Relaxed structures: HfB2

In HfB2, a fraction x of the Hf atoms was replaced by Ta. Every composition used one cell of 12 atoms with 4 of these sites, and the atoms and the lattice relaxed.

HfTaB4 (Pmmm), relaxed in PBEsol (VASP):
{"group": "Pmmm", "cell": {"a": 3.105, "b": 3.358, "c": 5.383}, "sites": [["B", "2r", 0, 0.5, 0.3349], ["B", "2t", 0.5, 0.5, 0.1683], ["Hf", "1a", 0, 0, 0], ["Ta", "1d", 0.5, 0, 0.5]]}

HfTaB4 (Pmmm), relaxed in PBE (GPAW):
{"group": "Pmmm", "cell": {"a": 3.121, "b": 3.403, "c": 5.41}, "sites": [["B", "2r", 0, 0.5, 0.3353], ["B", "2t", 0.5, 0.5, 0.1689], ["Hf", "1a", 0, 0, 0], ["Ta", "1d", 0.5, 0, 0.5]]}
